Relaxed structures: Mo3VS3Se5

In Mo3VS3Se5, every Mo atom was replaced by Ti, Zr, Sn or W. Each began in the structure of Mo3VS3Se5, and the atoms and the lattice relaxed within its symmetry.

W3VS3Se5 (P3m1), spin-polarized, relaxed in rev-vdW-DF2 (VASP):
{"group": "P3m1", "cell": {"a": 3.256, "c": 25.259}, "sites": [["S", "1b", "1/3", "2/3", 0.3171], ["S", "1c", "2/3", "1/3", 0.5656], ["S", "1c", "2/3", "1/3", 0.6809], ["Se", "1b", "1/3", "2/3", 0.4457], ["Se", "1b", "1/3", "2/3", 0.8007], ["Se", "1b", "1/3", "2/3", 0.9356], ["Se", "1c", "2/3", "1/3", 0.0609], ["Se", "1c", "2/3", "1/3", 0.1958], ["V", "1b", "1/3", "2/3", 0.6233], ["W", "1b", "1/3", "2/3", 0.1284], ["W", "1c", "2/3", "1/3", 0.3777], ["W", "1c", "2/3", "1/3", 0.8682]]}

Ti3VS3Se5 (P3m1), held on the lattice of Mo3VS3Se5, spin-polarized, relaxed in rev-vdW-DF2 (VASP):
{"group": "P3m1", "cell": {"a": 3.255, "c": 25.149}, "sites": [["S", "1b", "1/3", "2/3", 0.3173], ["S", "1c", "2/3", "1/3", 0.5655], ["S", "1c", "2/3", "1/3", 0.6814], ["Se", "1b", "1/3", "2/3", 0.4444], ["Se", "1b", "1/3", "2/3", 0.8021], ["Se", "1b", "1/3", "2/3", 0.9361], ["Se", "1c", "2/3", "1/3", 0.0614], ["Se", "1c", "2/3", "1/3", 0.1954], ["Ti", "1b", "1/3", "2/3", 0.1285], ["Ti", "1c", "2/3", "1/3", 0.3757], ["Ti", "1c", "2/3", "1/3", 0.869], ["V", "1b", "1/3", "2/3", 0.6233]]}
